Relaxed structures: Ti6C2NO3

One point defect at a time was put into Ti6C2NO3: C vacancy; O vacancy (site 2 of 2); Ti vacancy (site 2 of 2). The perfect cell has 36 atoms. Its lattice was held, and the atoms relaxed.

Ti6C2NO3 (C2/m), relaxed in r2SCAN:
{"group": "C2/m", "cell": {"a": 5.228, "b": 9.056, "c": 5.304, "beta": 109.15}, "sites": [["C", "4g", 0, 0.1666, 0], ["N", "2b", 0, 0.5, 0], ["O", "2c", 0, 0, 0.5], ["O", "4h", 0, 0.3332, 0.5], ["Ti", "4i", 0.2386, 0, 0.2252], ["Ti", "8j", 0.2434, 0.3317, 0.226]]}

Ti6C2NO3 (C2/m), relaxed in PBEsol:
{"group": "C2/m", "cell": {"a": 5.189, "b": 8.989, "c": 5.267, "beta": 109.14}, "sites": [["C", "4g", 0, 0.1666, 0], ["N", "2b", 0, 0.5, 0], ["O", "2c", 0, 0, 0.5], ["O", "4h", 0, 0.3328, 0.5], ["Ti", "4i", 0.2409, 0, 0.2266], ["Ti", "8j", 0.2431, 0.3325, 0.2275]]}

A neutral C vacancy in Ti6C2NO3 (C2/m), 36-atom cell, relaxed in r2SCAN:
35
Lattice="-0.8707 -4.5278 -5.0111 -0.8707 4.5278 -5.0111 6.9713 0 -5.006" pbc="T T T"
O 4.358 0 -12.523
Ti 5.212 -1.531 -11.156
Ti 2.619 -0.025 -11.143
Ti 5.25 1.522 -11.141
C 6.099 -3.021 -10.007
C 3.473 -1.517 -10.019
N 0.873 0.012 -10.02
N 6.094 -0.004 -10.015
C 3.488 1.507 -10.028
Ti 4.338 -3.006 -8.895
Ti -0.874 -0.025 -8.898
Ti 4.333 -0.006 -8.883
Ti 1.752 1.536 -8.888
Ti 4.375 2.997 -8.88
Ti 1.732 -1.54 -8.847
O 2.627 -3.016 -7.499
O -0.004 -1.506 -7.501
O 5.229 -1.52 -7.512
O 2.619 0.002 -7.527
O -0.011 1.511 -7.531
O 5.229 1.506 -7.512
O 2.62 3.022 -7.528
Ti 0.894 0.033 -6.181
Ti 3.43 1.514 -6.16
Ti 0.884 2.988 -6.183
Ti 0.864 -2.992 -6.142
Ti 3.466 -1.503 -6.134
Ti 6.125 -0.006 -6.142
C 1.743 -1.492 -5.009
N 4.364 -0.004 -5.01
C -0.857 3.01 -5.01
Ti 0.02 -1.503 -3.884
Ti 0.056 1.514 -3.858
Ti 2.593 0.033 -3.838
O 0.868 0.002 -2.492

A neutral C vacancy in Ti6C2NO3 (C2/m), 36-atom cell, relaxed in PBEsol:
35
Lattice="-0.8643 -4.4946 -4.9768 -0.8643 4.4946 -4.9768 6.9194 0 -4.9716" pbc="T T T"
O 4.326 0.005 -12.438
Ti 5.18 -1.505 -11.084
Ti 2.588 -0.023 -11.076
Ti 5.217 1.502 -11.072
C 3.445 -1.506 -9.952
N 0.866 0.002 -9.952
C 3.462 1.497 -9.961
C 6.053 -2.998 -9.938
Ti 4.299 -2.993 -8.826
Ti 1.737 -1.491 -8.764
Ti -0.856 -0.023 -8.828
Ti 4.314 -0.008 -8.818
Ti 1.73 1.513 -8.825
Ti 4.335 2.99 -8.814
O 2.601 -2.991 -7.451
O -0.002 -1.511 -7.454
O 5.19 -1.513 -7.461
O 2.594 0.011 -7.472
O -0.004 1.503 -7.476
O 5.19 1.499 -7.461
O 2.598 2.984 -7.473
Ti 0.86 -0.005 -6.16
Ti 0.859 3.004 -6.163
Ti 0.867 -2.982 -6.102
Ti 3.446 -1.483 -6.104
Ti 6.066 -0.008 -6.104
Ti 3.439 1.5 -6.133
C 1.73 -1.48 -4.975
N -0.863 0 -4.972
N 4.323 0 -4.978
C -0.849 2.988 -4.975
Ti 0.014 -1.483 -3.846
Ti 2.6 -0.005 -3.79
Ti 0.022 1.5 -3.817
O 0.866 0.011 -2.478

A neutral O vacancy (site 2 of 2) in Ti6C2NO3 (C2/m), 36-atom cell, relaxed in r2SCAN:
35
Lattice="-0.8707 -4.5278 -5.0111 -0.8707 4.5278 -5.0111 6.9713 0 -5.006" pbc="T T T"
O 4.35 0.011 -12.522
Ti 5.202 -1.516 -11.194
Ti 2.626 0.003 -11.153
Ti 5.23 1.529 -11.148
C 3.487 -1.509 -10.019
N 0.874 -0.003 -10.004
C 3.487 1.514 -10.019
Ti 4.37 -3.007 -8.885
Ti -0.889 0.031 -8.854
Ti 4.347 0.003 -8.885
Ti 1.743 1.529 -8.889
Ti 4.371 3.004 -8.882
Ti 1.772 -1.516 -8.844
O 2.634 -3.03 -7.515
O 5.235 -1.51 -7.513
O 2.624 0.011 -7.516
O 0.001 1.537 -7.516
O 5.21 1.498 -7.511
O 2.609 3.017 -7.514
Ti 0.886 -3.043 -6.183
Ti 0.891 0.031 -6.178
Ti 3.473 -1.523 -6.144
Ti 6.123 -0.001 -6.137
Ti 3.474 1.521 -6.142
Ti 0.861 3.006 -6.116
C -0.865 -3.015 -5.034
C 1.737 -1.506 -5.037
N -0.872 -0.003 -5.028
N 4.357 -0.005 -5.008
C 1.738 1.513 -4.987
C -0.865 3.021 -4.984
Ti 0.011 -1.522 -3.905
Ti 2.591 -0.001 -3.878
Ti -0.014 1.485 -3.838
O 0.872 -0.038 -2.505

A neutral O vacancy (site 2 of 2) in Ti6C2NO3 (C2/m), 36-atom cell, relaxed in PBEsol:
35
Lattice="-0.8643 -4.4946 -4.9768 -0.8643 4.4946 -4.9768 6.9194 0 -4.9716" pbc="T T T"
O 4.32 0.008 -12.437
Ti 5.159 -1.501 -11.119
Ti 2.598 0.005 -11.086
Ti 5.196 1.508 -11.082
C 3.461 -1.497 -9.95
C 3.461 1.503 -9.95
N 0.866 -0.005 -9.931
Ti 4.333 -2.994 -8.813
Ti 1.762 -1.501 -8.782
Ti -0.879 0.035 -8.789
Ti 4.324 0.005 -8.814
Ti 1.725 1.508 -8.819
Ti 4.335 2.99 -8.814
O 2.608 -3 -7.463
O 5.196 -1.504 -7.46
O 2.601 0.008 -7.463
O 0.001 1.527 -7.464
O 5.178 1.494 -7.46
O 2.589 2.991 -7.464
Ti 0.886 -3.032 -6.141
Ti 3.45 -1.505 -6.109
Ti 0.881 0.035 -6.14
Ti 6.07 -0.002 -6.103
Ti 3.453 1.501 -6.11
Ti 0.859 2.993 -6.083
C -0.859 -2.992 -5
C 1.724 -1.496 -5.003
N -0.864 -0.005 -4.997
N 4.325 -0.005 -4.973
C 1.725 1.503 -4.952
C -0.858 2.999 -4.949
Ti 0.007 -1.502 -3.869
Ti 2.58 -0.002 -3.843
Ti -0.02 1.463 -3.811
O 0.865 -0.03 -2.488

A neutral Ti vacancy (site 2 of 2) in Ti6C2NO3 (C2/m), 36-atom cell, relaxed in r2SCAN:
35
Lattice="-0.8707 -4.5278 -5.0111 -0.8707 4.5278 -5.0111 6.9713 0 -5.006" pbc="T T T"
O 4.355 -0.02 -12.505
Ti 5.261 -1.524 -11.165
Ti 2.599 -0.049 -11.108
Ti 5.216 1.515 -11.143
N 0.834 0.055 -10.09
C 3.496 -1.508 -9.997
C 3.481 1.504 -10.012
Ti 4.329 -2.975 -8.868
Ti -0.832 -0.022 -8.91
Ti 4.288 -0.031 -8.858
Ti 1.735 1.469 -8.903
Ti 4.367 3 -8.876
O -0.096 -1.496 -7.509
O 5.238 -1.515 -7.515
O 0.002 1.522 -7.524
O 5.227 1.536 -7.499
O 2.63 3.005 -7.49
O 2.674 -3.131 -7.446
O 2.669 0.095 -7.448
Ti 0.856 -2.921 -6.228
Ti 3.448 -1.543 -6.185
Ti 0.905 -0.084 -6.23
Ti 6.106 0.009 -6.131
Ti 3.457 1.567 -6.096
Ti 0.931 3.005 -6.116
C -0.866 -3.027 -5.011
C 1.758 -1.508 -5.004
N -0.866 0.006 -5.014
N 4.354 -0.003 -4.998
C 1.724 1.489 -5.029
C -0.863 3.019 -5.02
Ti 0.011 -1.521 -3.903
Ti 2.596 0.049 -3.88
Ti 0.05 1.544 -3.887
O 0.861 0.006 -2.52

A neutral Ti vacancy (site 2 of 2) in Ti6C2NO3 (C2/m), 36-atom cell, relaxed in PBEsol:
35
Lattice="-0.8643 -4.4946 -4.9768 -0.8643 4.4946 -4.9768 6.9194 0 -4.9716" pbc="T T T"
O 4.321 -0.02 -12.418
Ti 5.219 -1.504 -11.095
Ti 5.181 1.498 -11.075
Ti 2.577 -0.047 -11.041
N 0.835 0.045 -10.009
C 3.459 -1.498 -9.919
C 3.454 1.492 -9.946
Ti 4.3 -2.963 -8.8
Ti -0.82 -0.021 -8.838
Ti 4.273 -0.027 -8.794
Ti 1.721 1.453 -8.833
Ti 4.328 2.985 -8.812
O -0.078 -1.487 -7.462
O 5.203 -1.506 -7.465
O 0.002 1.516 -7.47
O 2.646 -3.097 -7.399
O 2.64 0.086 -7.405
O 5.186 1.526 -7.446
O 2.61 2.981 -7.441
Ti 0.847 -2.908 -6.194
Ti 3.426 -1.524 -6.152
Ti 0.884 -0.072 -6.187
Ti 6.055 0.009 -6.097
Ti 3.438 1.547 -6.066
Ti 0.922 2.989 -6.083
C -0.859 -3.005 -4.978
C 1.742 -1.497 -4.972
N -0.859 0.007 -4.978
N 4.319 -0.001 -4.968
C 1.718 1.487 -4.986
C -0.857 2.998 -4.985
Ti 0.006 -1.505 -3.869
Ti 2.584 0.044 -3.845
Ti 0.043 1.525 -3.849
O 0.857 0.001 -2.499
